Relaxed structures: Ba2In7Sn

A uniaxial stress strained Ba2In7Sn along [110]. Positive strain is tensile. The atoms and the rest of the lattice relaxed, so that the only stress is the imposed one.

Ba2In7Sn (P-4m2), relaxed in PBEsol (VASP):
{"group": "P-4m2", "cell": {"a": 5.023, "c": 11.733}, "sites": [["Ba", "2g", 0, 0.5, 0.2494], ["In", "1a", 0, 0, 0], ["In", "1b", 0.5, 0.5, 0], ["In", "1c", 0.5, 0.5, 0.5], ["In", "2g", 0, 0.5, 0.6316], ["In", "2g", 0, 0.5, 0.8697], ["Sn", "1d", 0, 0, 0.5]]}

Ba2In7Sn (P-4m2), -0.5% uniaxial strain along [110], relaxed in r2SCAN (VASP):
{"group": "C222", "cell": {"a": 7.144, "b": 7.194, "c": 11.894}, "sites": [["Ba", "4k", 0.25, 0.25, 0.2495], ["In", "2a", 0, 0, 0], ["In", "2b", 0, 0.5, 0], ["In", "2c", 0, 0.5, 0.5], ["In", "4k", 0.25, 0.25, 0.6314], ["In", "4k", 0.25, 0.25, 0.8695], ["Sn", "2d", 0, 0, 0.5]]}

Ba2In7Sn (P-4m2), -0.5% uniaxial strain along [110], relaxed in PBEsol (VASP):
{"group": "C222", "cell": {"a": 7.069, "b": 7.11, "c": 11.757}, "sites": [["Ba", "4k", 0.25, 0.25, 0.2494], ["In", "2a", 0, 0, 0], ["In", "2b", 0, 0.5, 0], ["In", "2c", 0, 0.5, 0.5], ["In", "4k", 0.25, 0.25, 0.6318], ["In", "4k", 0.25, 0.25, 0.8695], ["Sn", "2d", 0, 0, 0.5]]}

Ba2In7Sn (P-4m2), -1% uniaxial strain along [110], relaxed in r2SCAN (VASP):
{"group": "C222", "cell": {"a": 7.108, "b": 7.203, "c": 11.913}, "sites": [["Ba", "4k", 0.25, 0.25, 0.2495], ["In", "2a", 0, 0, 0], ["In", "2b", 0, 0.5, 0], ["In", "2c", 0, 0.5, 0.5], ["In", "4k", 0.25, 0.25, 0.6316], ["In", "4k", 0.25, 0.25, 0.8693], ["Sn", "2d", 0, 0, 0.5]]}

Ba2In7Sn (P-4m2), -1% uniaxial strain along [110], relaxed in PBEsol (VASP):
{"group": "C222", "cell": {"a": 7.034, "b": 7.116, "c": 11.782}, "sites": [["Ba", "4k", 0.25, 0.25, 0.2493], ["In", "2a", 0, 0, 0], ["In", "2b", 0, 0.5, 0], ["In", "2c", 0, 0.5, 0.5], ["In", "4k", 0.25, 0.25, 0.6321], ["In", "4k", 0.25, 0.25, 0.8693], ["Sn", "2d", 0, 0, 0.5]]}

Ba2In7Sn (P-4m2), -1.5% uniaxial strain along [110], relaxed in r2SCAN (VASP):
{"group": "C222", "cell": {"a": 7.072, "b": 7.214, "c": 11.93}, "sites": [["Ba", "4k", 0.25, 0.25, 0.2494], ["In", "2a", 0, 0, 0], ["In", "2b", 0, 0.5, 0], ["In", "2c", 0, 0.5, 0.5], ["In", "4k", 0.25, 0.25, 0.6318], ["In", "4k", 0.25, 0.25, 0.8692], ["Sn", "2d", 0, 0, 0.5]]}

Ba2In7Sn (P-4m2), -1.5% uniaxial strain along [110], relaxed in PBEsol (VASP):
{"group": "C222", "cell": {"a": 6.998, "b": 7.123, "c": 11.805}, "sites": [["Ba", "4k", 0.25, 0.25, 0.2492], ["In", "2a", 0, 0, 0], ["In", "2b", 0, 0.5, 0], ["In", "2c", 0, 0.5, 0.5], ["In", "4k", 0.25, 0.25, 0.6323], ["In", "4k", 0.25, 0.25, 0.8691], ["Sn", "2d", 0, 0, 0.5]]}

Ba2In7Sn (P-4m2), -1.5% uniaxial strain along [110], other dimensions held, relaxed in r2SCAN (VASP):
{"group": "C222", "cell": {"a": 7.072, "b": 7.18, "c": 11.873}, "sites": [["Ba", "4k", 0.25, 0.25, 0.2494], ["In", "2a", 0, 0, 0], ["In", "2b", 0, 0.5, 0], ["In", "2c", 0, 0.5, 0.5], ["In", "4k", 0.25, 0.25, 0.6316], ["In", "4k", 0.25, 0.25, 0.8691], ["Sn", "2d", 0, 0, 0.5]]}

Ba2In7Sn (P-4m2), -1.5% uniaxial strain along [110], other dimensions held, relaxed in PBEsol (VASP):
{"group": "C222", "cell": {"a": 6.998, "b": 7.105, "c": 11.731}, "sites": [["Ba", "4k", 0.25, 0.25, 0.2493], ["In", "2a", 0, 0, 0], ["In", "2b", 0, 0.5, 0], ["In", "2c", 0, 0.5, 0.5], ["In", "4k", 0.25, 0.25, 0.6321], ["In", "4k", 0.25, 0.25, 0.8693], ["Sn", "2d", 0, 0, 0.5]]}
